Computed properties of CrMnPd6 (P4/mmm)

This crystal was built from CrMnNi6 (P4/mmm) by replacing Ni by Pd.

How was it computed?
The geometry is from PBEsol (VASP, 500 eV cutoff) under symmetry constraints. Values from the machine-learned potential PET-OMat-S follow a separate relaxation.

Computing times, on virtual CPUs of a shared Intel Xeon server
Method | k-points | One run
PBEsol (VASP) | 10×10×5 | not given
TPSS (VASP) | 10×10×5 | not given
PET-OMat-S | n/a | under 1 s on 1 CPU
PBEsol+DMFT (w2dynamics) | 10×10×6 | 22 min on 16 CPUs
One run is the wall time to compute the 8-atom cell from scratch, at fixed geometry with those k-points, plus any analysis of its bands, orbitals and charges, which differs between methods. DMFT's k-points and times are for primitive cells, which can have fewer atoms, and one run covers its bands and all the iterations of its loop.

The formation energy's elemental references include antiferromagnetic fcc Mn. The anisotropy is the energy with the spins across an axis, as a mean over such directions, less that with them along it. Here that axis is the crystal's main axis of symmetry. It is the spin-orbit part alone, with no dipolar or shape energy, for a perfectly ordered crystal at 0 K, from the magnetic force theorem on a finer k-mesh than the one listed (in the first method, 17×17×9). In tests on 17 metals, PBEsol gave the measured sign for 16, but came within a factor of two for only 10. Bulk CrMnPd6 was computed with parallel spins. At its relaxed geometry under PBEsol, one antiparallel start ends within 15 meV per magnetic atom, so the true order is left open.

Where are the atoms?
{"space_group": "P4/mmm (No. 123)", "abc_angstrom": [3.844, 3.844, 7.66], "angles": [90, 90, 90], "sites": [["Cr", "1a", 0, 0, 0], ["Mn", "1b", 0, 0, 0.5], ["Pd", "1c", 0.5, 0.5, 0], ["Pd", "1d", 0.5, 0.5, 0.5], ["Pd", "4i", 0, 0.5, 0.2468]]}

What does the calculation predict?
Formation energy (eV/atom): PBEsol gives −0.113, PET-OMat-S gives −0.169
Spin moment per atom (μB): PBEsol gives 0.83
Volume per atom (Å³): PBEsol gives 14.15, PET-OMat-S gives 14.94
Magnetocrystalline anisotropy (positive for an easy axis), in meV/atom: PBEsol gives 0.057

It has no band gap in PBEsol, and the states at the Fermi level are mainly Pd d and Cr d. Dynamical mean-field theory (PBEsol+DMFT in w2dynamics; U = 4.5 eV and J = 0.7 eV on Cr d; U = 6 eV and J = 0.76 eV on Mn d; U = 5.1 eV and J = 0.7 eV on Pd d) describes the paramagnet at 600 K. Such results depend on U and J. The paramagnet is a metal whose carriers scatter off the localised d electrons of Cr and Mn, so no mass enhancement is given. It has unscreened d moments of up to 4.1 μB.

What is known of its stability?
At 0 K, PET-OMat-S finds no imaginary vibration in a supercell of 32 atoms.